Relaxed structures: CdGa2SnO6

Biaxial strain was applied to CdGa2SnO6 in the (0001) plane. Positive strain is tensile. Indices refer to the conventional cell of the ordered crystal (P-3m1). The atoms and the rest of the lattice relaxed, so that the only stress is the imposed one.

CdGa2SnO6 (P-3m1), -2% biaxial strain in the (0001) plane, relaxed in PBE+D3(BJ) (VASP):
{"group": "P-3m1", "cell": {"a": 3.187, "c": 14.141}, "sites": [["Cd", "1a", 0, 0, 0], ["Ga", "2d", "1/3", "2/3", 0.7786], ["O", "2c", 0, 0, 0.2645], ["O", "2d", "1/3", "2/3", 0.572], ["O", "2d", "1/3", "2/3", 0.9054], ["Sn", "1b", 0, 0, 0.5]]}

CdGa2SnO6 (P-3m1), -1% biaxial strain in the (0001) plane, relaxed in PBE+D3(BJ) (VASP):
{"group": "P-3m1", "cell": {"a": 3.22, "c": 13.885}, "sites": [["Cd", "1a", 0, 0, 0], ["Ga", "2d", "1/3", "2/3", 0.7757], ["O", "2c", 0, 0, 0.2664], ["O", "2d", "1/3", "2/3", 0.5721], ["O", "2d", "1/3", "2/3", 0.905], ["Sn", "1b", 0, 0, 0.5]]}

CdGa2SnO6 (P-3m1), +1% biaxial strain in the (0001) plane, relaxed in PBE+D3(BJ) (VASP):
{"group": "P-3m1", "cell": {"a": 3.285, "c": 13.258}, "sites": [["Cd", "1a", 0, 0, 0], ["Ga", "2d", "1/3", "2/3", 0.7677], ["O", "2c", 0, 0, 0.2727], ["O", "2d", "1/3", "2/3", 0.5724], ["O", "2d", "1/3", "2/3", 0.9033], ["Sn", "1b", 0, 0, 0.5]]}

CdGa2SnO6 (P-3m1), +2% biaxial strain in the (0001) plane, relaxed in PBE+D3(BJ) (VASP):
{"group": "P-3m1", "cell": {"a": 3.318, "c": 12.883}, "sites": [["Cd", "1a", 0, 0, 0], ["Ga", "2d", "1/3", "2/3", 0.7622], ["O", "2c", 0, 0, 0.2773], ["O", "2d", "1/3", "2/3", 0.5725], ["O", "2d", "1/3", "2/3", 0.9019], ["Sn", "1b", 0, 0, 0.5]]}

CdGa2SnO6 (P-3m1), +2% biaxial strain in the (0001) plane, other dimensions held, relaxed in PBE+D3(BJ) (VASP):
{"group": "P-3m1", "cell": {"a": 3.318, "c": 13.592}, "sites": [["Cd", "1a", 0, 0, 0], ["Ga", "2d", "1/3", "2/3", 0.7728], ["O", "2c", 0, 0, 0.2669], ["O", "2d", "1/3", "2/3", 0.5707], ["O", "2d", "1/3", "2/3", 0.9056], ["Sn", "1b", 0, 0, 0.5]]}
